Relaxed structures: IrO2

Biaxial strain was applied to IrO2 in the (001) plane. Positive strain is tensile. The atoms and the rest of the lattice relaxed, so that the only stress is the imposed one.

IrO2 (P42/mnm), -0.75% biaxial strain in the (001) plane, relaxed in PBEsol (VASP):
{"group": "P4_2/mnm", "cell": {"a": 4.45, "c": 3.18}, "sites": [["Ir", "2a", 0, 0, 0], ["O", "4f", 0.1902, 0.8098, 0.5]]}

IrO2 (P42/mnm), -1.5% biaxial strain in the (001) plane, relaxed in PBEsol (VASP):
{"group": "P4_2/mnm", "cell": {"a": 4.417, "c": 3.196}, "sites": [["Ir", "2a", 0, 0, 0], ["O", "4f", 0.1893, 0.8107, 0.5]]}

IrO2 (P42/mnm), -2.25% biaxial strain in the (001) plane, relaxed in PBEsol (VASP):
{"group": "P4_2/mnm", "cell": {"a": 4.383, "c": 3.211}, "sites": [["Ir", "2a", 0, 0, 0], ["O", "4f", 0.1884, 0.8116, 0.5]]}

IrO2 (P42/mnm), -2.25% biaxial strain in the (001) plane, other dimensions held, relaxed in PBEsol (VASP):
{"group": "P4_2/mnm", "cell": {"a": 4.383, "c": 3.165}, "sites": [["Ir", "2a", 0, 0, 0], ["O", "4f", 0.1896, 0.8104, 0.5]]}
